Zr2Ni4ZnAl (P-3m1)

The starting structure is a calculated one from the Open Quantum Materials Database.

Method
Structure relaxed by r2SCAN in our DFT code. Also run on that structure: the hybrid HSE06 (our DFT code). Relaxed separately: PBEsol (our DFT code) and the machine-learned potential SevenNet-0.

Computing times, on virtual CPUs of a shared AMD EPYC server
Method | k-points | One run
r2SCAN (our DFT code) | 10×10×5 | 56 s on 1 CPU
r2SCAN (VASP) | 10×10×5 | not given
PBEsol (our DFT code) | 10×10×5 | 34 s on 1 CPU
MS-B86bl (VASP) | 10×10×5 | not given
r2SCAN (our DFT code, second run) | 10×10×5 | 33 s on 1 CPU
HSE06 (our DFT code) | 10×10×5 | 49 s on 8 CPUs
HISS (our DFT code) | 10×10×5 | 47 s on 8 CPUs
SevenNet-0 | n/a | under 1 s on 1 CPU
One run is the wall time to compute the 8-atom cell from scratch, at fixed geometry with those k-points, plus any analysis of its bands, orbitals and charges, which differs between methods.

The properties listed below are for a state with no moment on Ni. HSE06 tends to make a metal's bands too wide and its moments too large, so a GGA is often nearer to measurement. The density of states is a broadened average over interpolated bands, and can be 20% or more from the value at the Fermi level itself.

Structure
The crystal is trigonal, P-3m1 (No. 164), with a = 4.068 Å, c = 8.020 Å. Its sites are Al 1b (0, 0, 1/2); Ni 2d (2/3, 1/3, 0.416), 2d (2/3, 1/3, 0.085); Zn 1a (0, 0, 0); Zr 2d (1/3, 2/3, 0.249).

Stability
At 0 K, PBEsol finds no imaginary vibration at the zone centre.

Properties
Property | r2SCAN | HSE06 | PBEsol | SevenNet-0
Formation energy (eV/atom) | −0.534 | n/a | −0.544 | −0.529
Volume per atom (Å³) | 14.37 | n/a | 14.14 | 14.79
Bulk modulus (GPa) | n/a | n/a | 162 | 152
Density of states at E_F (states/eV per atom) | 0.67 | 0.56 | 0.70 | n/a
Shear modulus (GPa) | n/a | n/a | 60 | 36
Debye temperature from elasticity (K) | n/a | n/a | 391 | 307
Highest phonon at Γ (cm⁻¹) | n/a | n/a | 359 | 307

It has no band gap in r2SCAN, and the states at the Fermi level are mainly Zr d and Ni d. It has none in HSE06 or HISS either.